Relaxed structures: AsSb2Te4

In AsSb2Te4, every Te atom was replaced by S or Se. Each began in the structure of AsSb2Te4, and the atoms and the lattice relaxed within its symmetry.

AsSb2Te4 (R-3m), relaxed in r2SCAN+rVV10:
{"group": "R-3m", "cell": {"a": 4.347, "c": 38.881}, "sites": [["As", "3a", 0, 0, 0], ["Sb", "6c", 0, 0, 0.4231], ["Te", "6c", 0, 0, 0.1323], ["Te", "6c", 0, 0, 0.2928]]}

AsSb2S4 (R-3m), unstable to distortion according to a learned potential, relaxed in rVV10:
{"group": "R-3m", "cell": {"a": 4.039, "c": 35.509}, "sites": [["As", "3a", 0, 0, 0], ["S", "6c", 0, 0, 0.1295], ["S", "6c", 0, 0, 0.2941], ["Sb", "6c", 0, 0, 0.4249]]}

AsSb2Se4 (R-3m), relaxed in rVV10:
{"group": "R-3m", "cell": {"a": 4.195, "c": 36.965}, "sites": [["As", "3a", 0, 0, 0], ["Sb", "6c", 0, 0, 0.4254], ["Se", "6c", 0, 0, 0.1322], ["Se", "6c", 0, 0, 0.2933]]}

AsSb2Se4 (R-3m), held on the lattice of AsSb2Te4, relaxed in r2SCAN+rVV10:
{"group": "R-3m", "cell": {"a": 4.347, "c": 38.888}, "sites": [["As", "3a", 0, 0, 0], ["Sb", "6c", 0, 0, 0.4137], ["Se", "6c", 0, 0, 0.115], ["Se", "6c", 0, 0, 0.2985]]}

AsSb2Se4 (R-3m), held on the lattice of AsSb2Te4, relaxed in rVV10:
{"group": "R-3m", "cell": {"a": 4.453, "c": 39.252}, "sites": [["As", "3a", 0, 0, 0], ["Sb", "6c", 0, 0, 0.418], ["Se", "6c", 0, 0, 0.119], ["Se", "6c", 0, 0, 0.2975]]}
